Crystal record: Pd4Cu3Ga2 (P-3m1)

The starting structure is a calculated one from the Alexandria database (agm005633917).

Method
Our DFT code relaxed the cell in r2SCAN, with our DFT code's soft PAW datasets, plane waves to 500 eV, Gaussian smearing of 0.1 eV. A copy was also relaxed with PBEsol (our DFT code) and the machine-learned potential PET-OMat-S.

Computing times, on virtual CPUs of a shared AMD EPYC server
Method | k-points | One run
r2SCAN (our DFT code) | 8×8×4 | 39 s on 1 CPU
r2SCAN (VASP) | 8×8×4 | not given
PBEsol (our DFT code) | 8×8×4 | 29 s on 1 CPU
r2SCAN (our DFT code, second run) | 8×8×4 | 29 s on 1 CPU
HSE06 (our DFT code) | 8×8×4 | 70 s on 6 CPUs
HISS (our DFT code) | 8×8×4 | 90 s on 6 CPUs
PET-OMat-S | n/a | under 1 s on 1 CPU
One run is the wall time to compute the 9-atom cell from scratch, at fixed geometry with those k-points, plus any analysis of its bands, orbitals and charges, which differs between methods.

The density of states is a broadened average over interpolated bands, and can be 20% or more from the value at the Fermi level itself.

Structure
The crystal is trigonal (P-3m1). Its primitive cell in extended XYZ format, in Å:
9
Lattice="4.2045 0 0 -2.1022 3.6412 0 0 0 7.9295" pbc="T T T"
Cu 0 0 0
Cu 0 2.427 3.672
Cu 2.102 1.214 4.258
Ga 0 2.427 6.162
Ga 2.102 1.214 1.767
Pd 0 0 2.574
Pd 0 0 5.356
Pd 0 2.427 0.88
Pd 2.102 1.214 7.049

Properties
Property | r2SCAN | PBEsol | PET-OMat-S
Formation energy (eV/atom) | −0.418 | −0.425 | −0.406
Volume per atom (Å³) | 13.49 | 13.29 | 13.93
Bulk modulus (GPa) | n/a | 179 | 148
Density of states at E_F (states/eV per atom) | 0.22 | 0.23 | n/a
Shear modulus (GPa) | n/a | 53 | 39
Debye temperature from elasticity (K) | n/a | 319 | 277
Highest phonon at Γ (cm⁻¹) | n/a | 224 | 209

It has no band gap in r2SCAN. It has none in HSE06 or HISS either.

Stability
At 0 K, PBEsol finds no imaginary vibration at the zone centre.